Relaxed structures: InGaSe2

One point defect at a time was put into a sheet of InGaSe2: Ga vacancy; Se vacancy (next to 3 Ga). The perfect cell has 48 atoms. Its lattice was held, and the atoms relaxed.

A sheet of InGaSe2, relaxed in PBEsol:
48
Lattice="11.6265 10.4845 0 -11.6265 10.4845 0 0 0 16.2117" pbc="T T F"
Se -9.689 12.024 6.386
Se -5.813 12.024 6.386
Se -1.938 12.024 6.386
Se 1.938 12.024 6.386
Se 5.813 12.024 6.386
Se 9.689 12.024 6.386
Se -3.875 6.723 6.538
Se 0 6.723 6.538
Se 3.875 6.723 6.538
Se -3.875 17.208 6.538
Se 0 17.208 6.538
Se 3.875 17.208 6.538
In 0 0.448 7.791
Ga -5.813 5.833 7.823
Ga -1.938 5.833 7.823
Ga 1.938 5.833 7.823
Ga 5.813 5.833 7.823
In -7.751 10.933 7.791
In -3.875 10.933 7.791
In 0 10.933 7.791
In 3.875 10.933 7.791
In 7.751 10.933 7.791
Ga -1.938 16.318 7.823
Ga 1.938 16.318 7.823
In -1.938 3.302 8.421
In 1.938 3.302 8.421
Ga -7.751 8.402 8.389
Ga -3.876 8.402 8.389
Ga 0 8.402 8.389
Ga 3.876 8.402 8.389
Ga 7.751 8.402 8.389
In -5.813 13.786 8.421
In -1.938 13.786 8.421
In 1.938 13.786 8.421
In 5.813 13.786 8.421
Ga 0 18.886 8.389
Se -5.813 7.511 9.674
Se -1.938 7.511 9.674
Se 1.938 7.511 9.674
Se 5.813 7.511 9.674
Se -1.938 17.996 9.674
Se 1.938 17.996 9.674
Se 0 2.21 9.826
Se -7.751 12.695 9.826
Se -3.876 12.695 9.826
Se 0 12.695 9.826
Se 3.876 12.695 9.826
Se 7.751 12.695 9.826

A sheet of InGaSe2, relaxed in r2SCAN+rVV10:
48
Lattice="11.6434 10.4615 0 -11.6434 10.4615 0 0 0 16.2117" pbc="T T F"
Se -9.703 12.006 6.382
Se -5.822 12.006 6.382
Se -1.941 12.006 6.382
Se 1.941 12.006 6.382
Se 5.822 12.006 6.382
Se 9.703 12.006 6.382
Se -3.881 6.709 6.538
Se 0 6.709 6.538
Se 3.881 6.709 6.538
Se -3.881 17.171 6.538
Se 0 17.171 6.538
Se 3.881 17.171 6.538
In 0 0.444 7.774
Ga -5.822 5.82 7.814
Ga -1.941 5.82 7.814
Ga 1.941 5.82 7.814
Ga 5.822 5.82 7.814
In -7.762 10.906 7.774
In -3.881 10.906 7.774
In 0 10.906 7.774
In 3.881 10.906 7.774
In 7.762 10.906 7.774
Ga -1.941 16.282 7.814
Ga 1.941 16.282 7.814
In -1.941 3.298 8.437
In 1.941 3.298 8.437
Ga -7.762 8.383 8.398
Ga -3.881 8.383 8.398
Ga 0 8.383 8.398
Ga 3.881 8.383 8.398
Ga 7.762 8.383 8.398
In -5.822 13.759 8.437
In -1.941 13.759 8.437
In 1.941 13.759 8.437
In 5.822 13.759 8.437
Ga 0 18.845 8.398
Se -5.822 7.494 9.674
Se -1.941 7.494 9.674
Se 1.941 7.494 9.674
Se 5.822 7.494 9.674
Se -1.941 17.955 9.674
Se 1.941 17.955 9.674
Se 0 2.198 9.83
Se -7.762 12.659 9.83
Se -3.881 12.659 9.83
Se 0 12.659 9.83
Se 3.881 12.659 9.83
Se 7.762 12.659 9.83

A neutral Ga vacancy in a sheet of InGaSe2, 48-atom cell, spin-polarized, relaxed in PBEsol:
47
Lattice="11.6265 10.4845 0 -11.6265 10.4845 0 0 0 16.2117" pbc="T T F"
Se 0 6.115 6.094
Se -5.898 12.148 6.355
Se 5.898 12.148 6.355
Se -3.94 6.719 6.506
Se 3.94 6.719 6.506
Se -9.72 12.155 6.475
Se 9.72 12.155 6.475
Se -1.737 11.616 6.599
Se 1.737 11.616 6.599
Se -3.806 17.123 6.615
Se 3.806 17.123 6.615
Se 0 17.172 6.621
Ga -1.786 6.118 7.677
Ga 1.786 6.118 7.677
In -4.008 10.956 7.702
In 4.008 10.956 7.702
In -7.795 10.994 7.815
In 7.795 10.994 7.815
In 0 0.561 7.911
Ga -5.82 5.85 7.857
Ga 5.82 5.85 7.857
Ga -1.88 16.18 7.913
Ga 1.88 16.18 7.913
In 0 10.24 8.235
Ga -3.969 8.457 8.275
Ga 3.969 8.457 8.275
Ga -7.787 8.398 8.396
Ga 7.787 8.398 8.396
Ga 0 18.911 8.432
In -1.946 3.542 8.455
In 1.946 3.542 8.455
In -1.802 13.543 8.463
In 1.802 13.543 8.463
In -5.815 13.814 8.464
In 5.815 13.814 8.464
Se -1.732 8.083 9.193
Se 1.732 8.083 9.193
Se -5.817 7.547 9.672
Se 5.817 7.547 9.672
Se -1.927 17.958 9.698
Se 1.927 17.958 9.698
Se -3.893 12.648 9.801
Se 3.893 12.648 9.801
Se -7.782 12.77 9.838
Se 7.782 12.77 9.838
Se 0 2.422 9.854
Se 0 12.322 9.996

A neutral Se vacancy (next to 3 Ga) in a sheet of InGaSe2, 48-atom cell, relaxed in PBEsol:
47
Lattice="11.6265 10.4845 0 -11.6265 10.4845 0 0 0 16.2117" pbc="T T F"
Se -1.965 11.849 6.272
Se 1.965 11.849 6.272
Se -5.842 11.969 6.395
Se 5.842 11.969 6.395
Se 0 17.257 6.419
Se -9.709 12.13 6.493
Se 9.709 12.13 6.493
Se -3.964 17.256 6.495
Se 3.964 17.256 6.495
Se -3.599 6.753 6.661
Se 3.599 6.753 6.661
In 0 10.701 7.61
Ga -1.954 16.288 7.658
Ga 1.954 16.288 7.658
Ga -5.69 5.871 7.779
Ga 5.69 5.871 7.779
In -3.893 10.912 7.818
In 3.893 10.912 7.818
In 0 0.457 7.856
In -7.785 10.967 7.869
In 7.785 10.967 7.869
Ga -1.647 5.962 8.078
Ga 1.647 5.962 8.078
In -1.897 13.719 8.199
In 1.897 13.719 8.199
Ga 0 8.131 8.308
In -5.83 13.82 8.338
In 5.83 13.82 8.338
Ga 0 18.855 8.33
Ga -7.742 8.398 8.385
Ga 7.742 8.398 8.385
Ga -3.796 8.41 8.509
Ga 3.796 8.41 8.509
In -1.852 3.367 8.559
In 1.852 3.367 8.559
Se 0 12.542 9.6
Se -1.93 17.898 9.575
Se 1.93 17.898 9.575
Se -5.805 7.494 9.668
Se 5.805 7.494 9.668
Se -3.843 12.806 9.726
Se 3.843 12.806 9.726
Se -7.735 12.796 9.848
Se 7.735 12.796 9.848
Se -1.913 7.627 9.914
Se 1.913 7.627 9.914
Se 0 2.129 9.964

A neutral Se vacancy (next to 3 Ga) in a sheet of InGaSe2, 48-atom cell, relaxed in r2SCAN+rVV10:
47
Lattice="11.6434 10.4615 0 -11.6434 10.4615 0 0 0 16.2117" pbc="T T F"
Se -1.966 11.818 6.27
Se 1.966 11.818 6.27
Se -5.853 11.947 6.391
Se 5.853 11.947 6.391
Se 0 17.227 6.418
Se -9.721 12.109 6.494
Se 9.721 12.109 6.494
Se -3.966 17.223 6.493
Se 3.966 17.223 6.493
Se -3.617 6.752 6.659
Se 3.617 6.752 6.659
In 0 10.656 7.6
Ga -1.953 16.252 7.646
Ga 1.953 16.252 7.646
In 0 0.456 7.848
Ga -5.704 5.861 7.766
Ga 5.704 5.861 7.766
In -3.903 10.888 7.806
In 3.903 10.888 7.806
In -7.796 10.937 7.859
In 7.796 10.937 7.859
Ga -1.676 5.953 8.077
Ga 1.676 5.953 8.077
In -1.895 13.689 8.207
In 1.895 13.689 8.207
Ga 0 8.088 8.295
In -5.839 13.795 8.348
In 5.839 13.795 8.348
Ga 0 18.813 8.344
Ga -7.758 8.376 8.397
Ga 7.758 8.376 8.397
Ga -3.816 8.397 8.522
Ga 3.816 8.397 8.522
In -1.863 3.366 8.572
In 1.863 3.366 8.572
Se 0 12.502 9.602
Se -1.932 17.85 9.578
Se 1.932 17.85 9.578
Se -5.82 7.469 9.671
Se 5.82 7.469 9.671
Se -3.849 12.78 9.727
Se 3.849 12.78 9.727
Se -1.922 7.616 9.909
Se 1.922 7.616 9.909
Se -7.742 12.763 9.854
Se 7.742 12.763 9.854
Se 0 2.131 9.965
